Relaxed structures: BeBr2

One point defect at a time was put into BeBr2: Br vacancy; Br interstitial. The perfect cell has 30 atoms. Its lattice was held, and the atoms relaxed.

A neutral Br vacancy in BeBr2 (Ibam), 30-atom cell, spin-polarized, relaxed in PBE+D3(BJ) (VASP):
29
Lattice="8.2516 2.7513 5.2108 8.2516 2.7513 -5.2108 -2.7505 8.254 5.2108" pbc="T T T"
Br 5.54 4.328 -1.194
Br 11.183 4.338 -1.156
Br 8.346 6.683 -1.216
Br 2.495 1.254 -1.123
Be 15.35 5.357 -0.138
Be 4.155 5.522 0.018
Be 6.946 5.512 0.001
Be 9.75 5.518 0.008
Be 12.568 5.554 0.044
Br 2.774 4.337 1.239
Br 8.346 4.315 1.189
Br 5.56 6.706 1.213
Br 11.13 6.731 1.212
Br 8.011 9.88 1.252
Br 2.551 7.115 4.023
Br 5.423 9.451 4.023
Br 10.997 9.461 4.037
Br 5.742 3.981 4.062
Br 8.234 7.034 4.053
Be -1.611 8.113 5.077
Be 6.814 8.241 5.213
Be 3.998 8.267 5.203
Be 9.617 8.257 5.24
Be 1.173 8.312 5.256
Br 5.393 7.025 6.358
Br 8.201 9.447 6.413
Br 2.624 9.475 6.417
Br 11.232 12.629 6.46
Br 5.498 9.553 8.983

A neutral Br interstitial in BeBr2 (Ibam), 30-atom cell, spin-polarized, relaxed in PBE+D3(BJ) (VASP):
31
Lattice="8.2516 2.7513 5.2108 8.2516 2.7513 -5.2108 -2.7505 8.254 5.2108" pbc="T T T"
Br 8.232 4.009 -3.939
Br 5.288 4.875 -1.38
Br 10.952 4.246 -1.124
Br 8.218 6.845 -1.106
Br 5.542 9.407 -0.536
Be 12.367 5.434 0.042
Be 9.582 5.532 -0.014
Be 6.803 5.611 0.017
Be 4.031 5.722 0.207
Be 15.126 5.35 0.259
Br 4.888 2.068 0.421
Br 8.158 4.23 1.034
Br 11.005 6.801 1.078
Br 2.647 4.389 1.287
Br 8.49 10.139 1.334
Br 5.536 6.525 1.55
Br 10.574 3.722 3.704
Br 8.602 7.261 3.709
Br 5.541 9.346 3.827
Br 5.635 3.451 3.883
Br 2.641 7.178 3.951
Br 10.894 9.887 4.523
Be 6.972 8.085 4.872
Be 1.227 8.514 4.946
Be 4.36 7.939 5.048
Be 9.564 8.385 5.325
Be -1.397 8.214 5.39
Br 5.798 6.413 5.618
Br 7.93 9.232 6.466
Br 10.869 12.742 6.78
Br 3.968 8.75 6.986
